Relaxed structures: Ag2H2F5

Films of Ag2H2F5 with (100) faces were cut to different thicknesses. Each has the bulk's composition, and bare surfaces. Indices refer to the conventional cell of the ordered crystal (Immm). The in-plane lattice was held at the bulk's, and all atoms relaxed.

The (100) surface of Ag2H2F5 (Immm), 3.5 Å film, relaxed in r2SCAN:
18
Lattice="14.0002 0 0 0 4.9212 0 0 0 14.7661" pbc="T T F"
F 3.367 0 5.034
F 10.633 0 5.034
H 3.974 0 5.771
H 10.026 0 5.771
Ag 2.101 0 7.305
F 4.323 0 7.285
F 9.677 0 7.285
Ag 11.9 0 7.305
F 0 0 7.364
F 7 2.461 7.402
F 2.677 2.461 7.481
Ag 4.9 2.461 7.461
Ag 9.101 2.461 7.461
F 11.323 2.461 7.481
H 3.026 2.461 8.995
H 10.974 2.461 8.995
F 3.633 2.461 9.732
F 10.367 2.461 9.732

The (100) surface of Ag2H2F5 (Immm), 3.5 Å film, relaxed in PBEsol:
18
Lattice="13.8911 0 0 0 4.7864 0 0 0 14.7661" pbc="T T F"
F 3.308 0 5.038
F 10.583 0 5.038
H 3.941 0 5.777
H 9.95 0 5.777
F 4.322 0 7.245
F 9.569 0 7.245
Ag 2.084 0 7.287
Ag 11.807 0 7.287
F 0 0 7.366
F 6.946 2.393 7.4
F 2.623 2.393 7.521
Ag 4.862 2.393 7.479
Ag 9.029 2.393 7.479
F 11.268 2.393 7.521
H 3.004 2.393 8.989
H 10.887 2.393 8.989
F 3.638 2.393 9.728
F 10.253 2.393 9.728

The (100) surface of Ag2H2F5 (Immm), 5.3 Å film, relaxed in r2SCAN:
27
Lattice="14.0002 0 0 0 4.9212 0 0 0 16.5322" pbc="T T F"
F 5.212 0 6.317
F 8.788 0 6.317
Ag 5.512 2.461 6.512
Ag 8.489 2.461 6.512
H 4.193 0 6.579
H 9.807 0 6.579
F 2.96 0 6.737
F 11.04 0 6.737
F 0 0 7.018
Ag 1.619 0 8.266
Ag 12.381 0 8.266
F 1.773 2.461 8.266
H 2.796 2.461 8.266
F 4.079 2.461 8.266
F 7 2.461 8.266
F 9.921 2.461 8.266
H 11.205 2.461 8.266
F 12.227 2.461 8.266
F 0 0 9.514
F 2.96 0 9.795
F 11.04 0 9.795
H 4.193 0 9.953
H 9.807 0 9.953
Ag 5.512 2.461 10.02
Ag 8.489 2.461 10.02
F 5.212 0 10.215
F 8.788 0 10.215

The (100) surface of Ag2H2F5 (Immm), 5.3 Å film, relaxed in PBEsol:
27
Lattice="13.8911 0 0 0 4.7864 0 0 0 16.5322" pbc="T T F"
F 5.229 0 6.276
F 8.662 0 6.276
H 4.12 0 6.521
H 9.771 0 6.521
Ag 5.514 2.393 6.478
Ag 8.377 2.393 6.478
F 2.975 0 6.642
F 10.916 0 6.642
F 0 0 7.056
Ag 1.66 0 8.266
Ag 12.231 0 8.266
F 1.814 2.393 8.266
H 2.892 2.393 8.266
F 4.103 2.393 8.266
F 6.946 2.393 8.266
F 9.788 2.393 8.266
H 10.999 2.393 8.266
F 12.077 2.393 8.266
F 0 0 9.477
F 2.975 0 9.89
F 10.916 0 9.89
H 4.12 0 10.011
H 9.771 0 10.011
Ag 5.514 2.393 10.054
Ag 8.377 2.393 10.054
F 5.229 0 10.256
F 8.662 0 10.256

The (100) surface of Ag2H2F5 (Immm), 7.1 Å film, relaxed in r2SCAN:
36
Lattice="14.0002 0 0 0 4.9212 0 0 0 18.2983" pbc="T T F"
F 3.143 0 6.42
F 10.857 0 6.42
H 4.335 0 6.554
F 5.414 0 6.624
F 8.587 0 6.624
H 9.666 0 6.554
F 0 0 6.759
Ag 5.594 2.461 7.02
Ag 8.406 2.461 7.02
Ag 1.685 0 7.918
Ag 12.315 0 7.918
F 1.67 2.461 8.619
F 12.331 2.461 8.619
H 2.652 2.461 8.723
F 4.026 2.461 8.707
F 9.974 2.461 8.707
H 11.348 2.461 8.723
F 7 2.461 9.03
F 0 0 9.269
F 2.974 0 9.591
H 4.348 0 9.575
H 9.652 0 9.575
F 11.026 0 9.591
F 5.331 0 9.679
F 8.67 0 9.679
Ag 5.315 2.461 10.38
Ag 8.686 2.461 10.38
Ag 1.406 0 11.278
Ag 12.594 0 11.278
F 7 2.461 11.539
F 1.587 2.461 11.674
H 2.665 2.461 11.745
H 11.335 2.461 11.745
F 12.414 2.461 11.674
F 3.857 2.461 11.878
F 10.143 2.461 11.878

The (100) surface of Ag2H2F5 (Immm), 7.1 Å film, relaxed in PBEsol:
36
Lattice="13.8911 0 0 0 4.7864 0 0 0 18.2983" pbc="T T F"
F 3.095 0 6.294
F 10.796 0 6.294
H 4.233 0 6.495
H 9.658 0 6.495
F 0 0 6.666
F 5.353 0 6.651
F 8.538 0 6.651
Ag 5.577 2.393 7.06
Ag 8.315 2.393 7.06
Ag 1.672 0 7.833
Ag 12.219 0 7.833
F 1.705 2.393 8.53
F 12.186 2.393 8.53
H 2.704 2.393 8.7
H 11.187 2.393 8.7
F 4.032 2.393 8.758
F 9.859 2.393 8.758
F 6.946 2.393 9.115
F 0 0 9.184
F 2.914 0 9.54
F 10.978 0 9.54
H 4.242 0 9.598
H 9.649 0 9.598
F 5.241 0 9.768
F 8.65 0 9.768
Ag 5.274 2.393 10.466
Ag 8.617 2.393 10.466
Ag 1.369 0 11.238
Ag 12.522 0 11.238
F 1.593 2.393 11.647
F 6.946 2.393 11.632
F 12.298 2.393 11.647
H 2.712 2.393 11.803
H 11.179 2.393 11.803
F 3.851 2.393 12.004
F 10.04 2.393 12.004
